Relaxed structures: Zn2STe

In Zn2STe, one Te atom in 8 (site 2 of 2) was replaced by I or Bi. All runs used one cell of 32 atoms, in which the atoms and the lattice relaxed.

I substituting for Te (site 2 of 2) in Zn2STe (P3m1), 1 in 8, relaxed in PBEsol (VASP):
{"group": "P3m1", "cell": {"a": 8.128, "c": 13.31}, "sites": [["I", "1a", 0, 0, 0.1742], ["S", "1a", 0, 0, 0.703], ["S", "1b", "1/3", "2/3", 0.9262], ["S", "3d", 0.0001, 0.5, 0.7019], ["S", "3d", 0.3347, 0.1673, 0.9266], ["Te", "1c", "2/3", "1/3", 0.4503], ["Te", "3d", 0.1666, 0.3332, 0.4502], ["Te", "3d", 0.5023, 0.0046, 0.171], ["Zn", "1a", 0, 0, 0.5295], ["Zn", "1a", 0, 0, 0.9499], ["Zn", "1b", "1/3", "2/3", 0.7495], ["Zn", "1c", "2/3", "1/3", 0.2557], ["Zn", "3d", 0.0017, 0.5009, 0.9691], ["Zn", "3d", 0.1779, 0.3558, 0.2567], ["Zn", "3d", 0.3353, 0.1676, 0.7495], ["Zn", "3d", 0.5001, 0.0003, 0.529]]}

Bi substituting for Te (site 2 of 2) in Zn2STe (P3m1), 1 in 8, spin-polarized, relaxed in PBEsol (VASP):
{"group": "P3m1", "cell": {"a": 8.059, "c": 13.377}, "sites": [["Bi", "1a", 0, 0, 0.1686], ["S", "1a", 0, 0, 0.7003], ["S", "1b", "1/3", "2/3", 0.9253], ["S", "3d", 0.0001, 0.5, 0.7002], ["S", "3d", 0.336, 0.168, 0.9236], ["Te", "1c", "2/3", "1/3", 0.4459], ["Te", "3d", 0.0021, 0.501, 0.1723], ["Te", "3d", 0.1674, 0.3349, 0.4494], ["Zn", "1a", 0, 0, 0.5276], ["Zn", "1a", 0, 0, 0.9722], ["Zn", "1b", "1/3", "2/3", 0.7503], ["Zn", "1c", "2/3", "1/3", 0.2503], ["Zn", "3d", 0.1666, 0.3333, 0.2563], ["Zn", "3d", 0.3345, 0.1673, 0.7497], ["Zn", "3d", 0.5006, 0.0012, 0.9736], ["Zn", "3d", 0.5009, 0.0018, 0.5281]]}
